Tetragonal BaCaH4Ge2O8 from first principles

BaCaH4Ge2O8 was modelled from SrH2GeO4 (I-42d) by replacing Sr by Ba, then replacing 50% of the Ba by Ca in an ordered pattern.

We optimised the atoms and lattice with plane-wave r2SCAN in VASP, keeping the symmetry. We then ran the hybrid HSE06@PBE (GPAW) on the result. For comparison we relaxed it with PBEsol (VASP).

Computing times, on virtual CPUs of a shared Intel Xeon server
Method | k-points | One run
r2SCAN (VASP) | 5×5×5 | not given
PBEsol (VASP) | 5×5×5 | not given
LAK (VASP) | 5×5×5 | not given
HSE06@PBE (GPAW) | 3×3×3 | 3.3 min on 4 CPUs
One run is the wall time to compute the 16-atom cell from scratch, at fixed geometry with those k-points, plus any analysis of its bands, orbitals and charges, which differs between methods.

A machine-learned potential finds that this structure, once disturbed, distorts and gains at least 8 meV per atom.

Property | Method and value
Band gap (eV) | r2SCAN gives 4.84, HSE06@PBE gives 6.05, PBEsol gives 4.14
Formation energy (eV/atom) | r2SCAN gives −1.962, PBEsol gives −1.928
Volume per atom (Å³) | r2SCAN gives 11.50, PBEsol gives 11.38
Harmonic-mean electron mass (m_e) | r2SCAN gives 0.431, PBEsol gives 0.424

In r2SCAN the gap is indirect; the valence edge is mainly O p; the conduction edge is mainly O s, Ge s and O p.

At 0 K, the machine-learned potential MACE-MPA-0 finds it unstable, with imaginary vibration at the zone centre (down to 397i cm⁻¹).

The crystal is tetragonal (I-4). Its primitive cell in extended XYZ format, in Å:
16
Lattice="-3.6849 3.6849 3.3889 3.6849 -3.6849 3.3889 3.6849 3.6849 -3.3889" pbc="T T T"
H 1.278 5.553 0.892
H 1.868 2.407 2.497
H 1.817 1.278 -0.892
H 2.407 -1.868 4.281
O 6.177 0.683 1.093
O 4.368 -2.492 2.296
O 3.002 2.492 2.296
O 1.193 -0.683 1.093
O 2.356 -0.607 4.072
O 1.329 4.292 0.683
O 3.078 1.329 -0.683
O 0.607 2.356 2.706
Ge 0 0 0
Ge 0 3.685 1.694
Ca 0 0 3.389
Ba 3.685 0 1.694